Relaxed structures: Mo4SSe7

In Mo4SSe7, every Mo atom was replaced by Ti or W. Each began in the structure of Mo4SSe7, and the atoms and the lattice relaxed within its symmetry.

Ti4SSe7 (P3m1), relaxed in r2SCAN+D3(BJ) (VASP):
{"group": "P3m1", "cell": {"a": 3.465, "c": 25.053}, "sites": [["S", "1b", "1/3", "2/3", 0.9362], ["Se", "1b", "1/3", "2/3", 0.3106], ["Se", "1b", "1/3", "2/3", 0.4383], ["Se", "1b", "1/3", "2/3", 0.8144], ["Se", "1c", "2/3", "1/3", 0.058], ["Se", "1c", "2/3", "1/3", 0.1858], ["Se", "1c", "2/3", "1/3", 0.5628], ["Se", "1c", "2/3", "1/3", 0.6905], ["Ti", "1b", "1/3", "2/3", 0.1219], ["Ti", "1b", "1/3", "2/3", 0.6267], ["Ti", "1c", "2/3", "1/3", 0.3744], ["Ti", "1c", "2/3", "1/3", 0.8804]]}

Ti4SSe7 (P3m1), relaxed in rev-vdW-DF2 (VASP):
{"group": "P3m1", "cell": {"a": 3.464, "c": 24.805}, "sites": [["S", "1b", "1/3", "2/3", 0.9371], ["Se", "1b", "1/3", "2/3", 0.3094], ["Se", "1b", "1/3", "2/3", 0.4395], ["Se", "1b", "1/3", "2/3", 0.8134], ["Se", "1c", "2/3", "1/3", 0.0567], ["Se", "1c", "2/3", "1/3", 0.1868], ["Se", "1c", "2/3", "1/3", 0.5617], ["Se", "1c", "2/3", "1/3", 0.6918], ["Ti", "1b", "1/3", "2/3", 0.1217], ["Ti", "1b", "1/3", "2/3", 0.6268], ["Ti", "1c", "2/3", "1/3", 0.3744], ["Ti", "1c", "2/3", "1/3", 0.8808]]}

W4SSe7 (P3m1), relaxed in r2SCAN+D3(BJ) (VASP):
{"group": "P3m1", "cell": {"a": 3.282, "c": 25.981}, "sites": [["S", "1b", "1/3", "2/3", 0.9374], ["Se", "1b", "1/3", "2/3", 0.31], ["Se", "1b", "1/3", "2/3", 0.4387], ["Se", "1b", "1/3", "2/3", 0.8145], ["Se", "1c", "2/3", "1/3", 0.0579], ["Se", "1c", "2/3", "1/3", 0.1866], ["Se", "1c", "2/3", "1/3", 0.5621], ["Se", "1c", "2/3", "1/3", 0.6908], ["W", "1b", "1/3", "2/3", 0.1222], ["W", "1b", "1/3", "2/3", 0.6264], ["W", "1c", "2/3", "1/3", 0.3743], ["W", "1c", "2/3", "1/3", 0.8792]]}

Ti4SSe7 (P3m1), held on the lattice of Mo4SSe7, relaxed in r2SCAN+D3(BJ) (VASP):
{"group": "P3m1", "cell": {"a": 3.287, "c": 25.842}, "sites": [["S", "1b", "1/3", "2/3", 0.937], ["Se", "1b", "1/3", "2/3", 0.3102], ["Se", "1b", "1/3", "2/3", 0.4379], ["Se", "1b", "1/3", "2/3", 0.8151], ["Se", "1c", "2/3", "1/3", 0.0582], ["Se", "1c", "2/3", "1/3", 0.1859], ["Se", "1c", "2/3", "1/3", 0.5624], ["Se", "1c", "2/3", "1/3", 0.6901], ["Ti", "1b", "1/3", "2/3", 0.1221], ["Ti", "1b", "1/3", "2/3", 0.6263], ["Ti", "1c", "2/3", "1/3", 0.3741], ["Ti", "1c", "2/3", "1/3", 0.8808]]}

Ti4SSe7 (P3m1), held on the lattice of Mo4SSe7, relaxed in rev-vdW-DF2 (VASP):
{"group": "P3m1", "cell": {"a": 3.285, "c": 25.875}, "sites": [["S", "1b", "1/3", "2/3", 0.9375], ["Se", "1b", "1/3", "2/3", 0.3094], ["Se", "1b", "1/3", "2/3", 0.4388], ["Se", "1b", "1/3", "2/3", 0.8146], ["Se", "1c", "2/3", "1/3", 0.0571], ["Se", "1c", "2/3", "1/3", 0.1865], ["Se", "1c", "2/3", "1/3", 0.5616], ["Se", "1c", "2/3", "1/3", 0.691], ["Ti", "1b", "1/3", "2/3", 0.1218], ["Ti", "1b", "1/3", "2/3", 0.6264], ["Ti", "1c", "2/3", "1/3", 0.3741], ["Ti", "1c", "2/3", "1/3", 0.8811]]}
